Relaxed structures: SrC2N2S2

In SrC2N2S2, every S atom was replaced by Se or Te. Each began in the structure of SrC2N2S2, and the atoms and the lattice relaxed within its symmetry.

SrC2N2Te2 (C2/c), relaxed in r2SCAN (VASP):
{"group": "C2/c", "cell": {"a": 11.237, "b": 7.071, "c": 8.496, "beta": 90.7}, "sites": [["C", "8f", 0.1058, 0.3309, 0.0985], ["N", "8f", 0.0505, 0.1996, 0.0532], ["Sr", "4e", 0, 0.0886, 0.75], ["Te", "8f", 0.2004, 0.4456, 0.6743]]}

SrC2N2Te2 (C2/c), relaxed in PBEsol (Quantum ESPRESSO):
{"group": "C2/c", "cell": {"a": 11.249, "b": 6.851, "c": 8.338, "beta": 90.73}, "sites": [["C", "8f", 0.1082, 0.3362, 0.0975], ["N", "8f", 0.0493, 0.2045, 0.0495], ["Sr", "4e", 0, 0.0847, 0.75], ["Te", "8f", 0.2057, 0.4327, 0.6757]]}

SrC2N2Se2 (C2/c), held on the lattice of SrC2N2S2, relaxed in r2SCAN (VASP):
{"group": "C2/c", "cell": {"a": 10.017, "b": 6.609, "c": 8.119, "beta": 90.48}, "sites": [["C", "8f", 0.1137, 0.3591, 0.4011], ["N", "8f", 0.0523, 0.2192, 0.4491], ["Se", "8f", 0.2075, 0.4329, 0.8279], ["Sr", "4e", 0, 0.0887, 0.75]]}
